Relaxed structures: TaCr2

The amount of Ti in TaCr2 was varied, by putting it in place of one Ta atom in cells of 24 and 12 atoms. In each cell the atoms and the lattice relaxed.

Ti substituting for Ta in TaCr2 (Fd-3m), 12.5% Ti, relaxed in PBE (VASP):
{"group": "P-43m", "cell": {"a": 6.919}, "sites": [["Cr", "4e", 0.375, 0.375, 0.375], ["Cr", "12i", 0.1245, 0.1245, 0.374], ["Ta", "3c", 0, 0.5, 0.5], ["Ta", "4e", 0.2486, 0.2486, 0.7514], ["Ti", "1a", 0, 0, 0]]}

Ti substituting for Ta in TaCr2 (Fd-3m), 25% Ti, relaxed in PBE (VASP):
{"group": "P-4m2", "cell": {"a": 4.885, "c": 6.909}, "sites": [["Cr", "4j", 0, 0.2489, 0.626], ["Cr", "4k", 0.249, 0.5, 0.876], ["Ta", "1c", 0.5, 0.5, 0.5], ["Ta", "2g", 0, 0.5, 0.2475], ["Ti", "1a", 0, 0, 0]]}
